Computed properties of HfTaSi2 (Cmmm)

HfTaSi2 was modelled from HfTiSi2 (Pmm2; itself made from TiSi by substitution) by replacing Ti by Ta.

We optimised the atoms and lattice with plane-wave PBE in GPAW, keeping the symmetry. For comparison we relaxed it with the machine-learned potential PET-OMAD-S.

Computing times, on virtual CPUs of a shared server
Method | k-points | One run
PBE (GPAW) | 14×14×5 | 2.5 min on 4 CPUs
r2SCAN (VASP) | 14×14×5 | not given
PET-OMAD-S | n/a | under 1 s on 1 CPU
One run is the wall time to compute the 4-atom cell from scratch, at fixed geometry with those k-points, plus any analysis of its bands, orbitals and charges, which differs between methods.

A machine-learned potential finds that this structure, once disturbed, distorts and gains at least 9 meV per atom. The density of states is a broadened average over interpolated bands, and can be 20% or more from the value at the Fermi level itself. The Fermi velocity is from interpolated bands, which at times puts it 10 to 20% too low.

The crystal is orthorhombic (Cmmm). Its primitive cell in JSON:
{"lattice_angstrom": [[1.861, 0.0, -2.3693], [1.861, 0.0, 2.3693], [0.0, -7.6068, 0.0]], "species": ["Si", "Si", "Ta", "Hf"], "fractional": [[0.4492, 0.5508, 0.2427], [0.4492, 0.5508, 0.7573], [0.9492, 0.0508, 0.0], [0.9492, 0.0508, 0.5]]}

Method | Formation energy (eV/atom) | Volume per atom (Å³) | Density of states at E_F (states/eV per atom) | Mean Fermi velocity (10⁵ m/s)
PBE | −0.326 | 16.77 | 0.49 | 5.2
PET-OMAD-S | −0.400 | 16.30 | n/a | n/a

It has no band gap in PBE, and the states at the Fermi level are mainly Ta d and Hf d.

At 0 K, PET-OMAD-S finds it unstable against strain.